Relaxed structures: MnNi2Sb

In MnNi2Sb, every Ni atom was replaced by Cu, Pd or Pt. Each began in the structure of MnNi2Sb, and the atoms and the lattice relaxed within its symmetry.

MnCu2Sb (Fm-3m), spin-polarized, unstable to distortion according to a learned potential, relaxed in PBEsol (VASP):
{"group": "Fm-3m", "cell": {"a": 6.193}, "sites": [["Cu", "8c", 0.25, 0.25, 0.25], ["Mn", "4a", 0, 0, 0], ["Sb", "4b", 0, 0, 0.5]]}

MnPt2Sb (Fm-3m), spin-polarized, unstable to distortion according to a learned potential, relaxed in r2SCAN (VASP):
{"group": "Fm-3m", "cell": {"a": 6.483}, "sites": [["Mn", "4a", 0, 0, 0], ["Pt", "8c", 0.25, 0.25, 0.25], ["Sb", "4b", 0, 0, 0.5]]}
